Crystal record: CrGa4 (C2/m)

CrGa4 was derived from MoGa4 (Immm; itself made from CrB4 by substitution) by replacing Mo by Cr.

Method
Structure relaxed by PBE in the program GPAW. Also run on that structure: r2SCAN (VASP) and all-electron LDA (FLEUR).

Computing times, on virtual CPUs of a shared server
Method | k-points | One run
PBE (GPAW) | 8×8×3 | 92 s on 8 CPUs
LDA (FLEUR) | 8×8×3 | not given
r2SCAN (VASP) | 8×8×3 | not given
One run is the wall time to compute the 10-atom cell from scratch, at fixed geometry with those k-points, plus any analysis of its bands, orbitals and charges, which differs between methods.

The density of states is a broadened average over interpolated bands, and can be 20% or more from the value at the Fermi level itself. Bulk CrGa4 was computed with one antiparallel order, which can lower its symmetry. At its relaxed geometry under PBE, the parallel order ends about 85 meV per magnetic atom higher, and no other order was tried. The k-mesh alone can make changes of about 3% in the density of states, so its trend here is hardly resolved.

Structure
The crystal is monoclinic, C2/m (No. 12), with a = 9.068 Å, b = 3.816 Å, c = 6.203 Å, β = 131.3°. Its sites are Ga 4i (0.390, 0, 0.592), 4i (0.785, 0, 0.173); Cr 2a (0, 0, 0).

Stability
The machine-learned potential PET-OMat-S relaxes the crystal into a higher symmetry, or very nearly so. In PBE it is unstable against its elements.

Properties
Property | Method and value
Formation energy (eV/atom) | PBE gives 0.064
Volume per atom (Å³) | PBE gives 16.13
Density of states within 0.4 eV of E_F (states/eV per atom) | PBE gives 0.49, r2SCAN gives 0.42, LDA gives 0.56

It has no band gap in PBE, and the states at the Fermi level are mainly Cr d and Ga p.